Relaxed structures: Ge3N2O3

In Ge3N2O3, every Ge atom was replaced by Si, Ti or Zr. Each began in the structure of Ge3N2O3, and the atoms and the lattice relaxed within its symmetry.

Ti3N2O3 (Cmc21), relaxed in PBEsol (Quantum ESPRESSO):
{"group": "Cmc2_1", "cell": {"a": 3.737, "b": 9.812, "c": 9.915}, "sites": [["N", "4a", 0, 0.0472, 0.8821], ["N", "4a", 0, 0.3024, 0.5753], ["O", "4a", 0, 0.0443, 0.6201], ["O", "4a", 0, 0.2451, 0.2603], ["O", "4a", 0, 0.3154, 0.9223], ["Ti", "4a", 0, 0.1338, 0.4427], ["Ti", "4a", 0, 0.1358, 0.0505], ["Ti", "4a", 0, 0.1954, 0.7467]]}

Zr3N2O3 (Cmc21), relaxed in PBEsol (Quantum ESPRESSO):
{"group": "Cmc2_1", "cell": {"a": 3.952, "b": 10.688, "c": 10.724}, "sites": [["N", "4a", 0, 0.0483, 0.8862], ["N", "4a", 0, 0.2924, 0.5748], ["O", "4a", 0, 0.0431, 0.6174], ["O", "4a", 0, 0.2443, 0.2594], ["O", "4a", 0, 0.3085, 0.9187], ["Zr", "4a", 0, 0.1353, 0.4397], ["Zr", "4a", 0, 0.1376, 0.0548], ["Zr", "4a", 0, 0.1852, 0.7489]]}

Si3N2O3 (Cmc21), held on the lattice of Ge3N2O3, relaxed in PBEsol (Quantum ESPRESSO):
{"group": "Cmc2_1", "cell": {"a": 3.558, "b": 9.807, "c": 9.961}, "sites": [["N", "4a", 0, 0.1146, 0.9019], ["N", "4a", 0, 0.2222, 0.5549], ["O", "4a", 0, 0.0154, 0.1458], ["O", "4a", 0, 0.3058, 0.207], ["O", "4a", 0, 0.4058, 0.9487], ["Si", "4a", 0, 0.041, 0.4853], ["Si", "4a", 0, 0.1389, 0.7267], ["Si", "4a", 0, 0.2451, 0.0296]]}
